Ta2WPtSiGe3 (Pm)

This crystal was derived from Ti2WPtSi4 (Pm; itself made from TiSi by substitution) by replacing Ti by Ta, then replacing 75% of the Si by Ge in an ordered pattern.

GPAW relaxed the cell in PBE, with GPAW's PBE PAW data sets, plane waves to 500 eV, Gaussian smearing of 0.1 eV. A copy was also relaxed with the machine-learned potential PET-OMat-S.

Computing times, on virtual CPUs of a shared server
Method | k-points | One run
PBE (GPAW) | 8×9×6 | 2.8 min on 4 CPUs
PET-OMat-S | n/a | under 1 s on 1 CPU
One run is the wall time to compute the 8-atom cell from scratch, at fixed geometry with those k-points, plus any analysis of its bands, orbitals and charges, which differs between methods.

The density of states is a broadened average over interpolated bands, and can be 20% or more from the value at the Fermi level itself.

Property | Method and value
Formation energy (eV/atom) | PBE gives −0.005, PET-OMat-S gives −0.017
Volume per atom (Å³) | PBE gives 16.22, PET-OMat-S gives 16.19
Bulk modulus (GPa) | PET-OMat-S gives 164
Density of states within 0.4 eV of E_F (states/eV per atom) | PBE gives 0.62

It has no band gap in PBE.

At 0 K, PET-OMat-S finds no imaginary vibration in a supercell of 64 atoms.

data_Ta2WPtSiGe3
_symmetry_space_group_name_H-M 'Pm'
_symmetry_Int_Tables_number 6
_cell_length_a 4.827
_cell_length_b 4.417
_cell_length_c 6.17
_cell_angle_alpha 90
_cell_angle_beta 99.48
_cell_angle_gamma 90
loop_
_atom_site_label
_atom_site_fract_x
_atom_site_fract_y
_atom_site_fract_z
Ge1 0.7757 0.5 0.5209
Ge2 0.2475 0 0.4609
Ge3 0.3135 0 0.9641
Si1 0.6673 0.5 0.0557
Ta1 0.7925 0 0.7859
Ta2 0.1877 0.5 0.1975
W1 0.7088 0 0.2956
Pt1 0.307 0.5 0.7194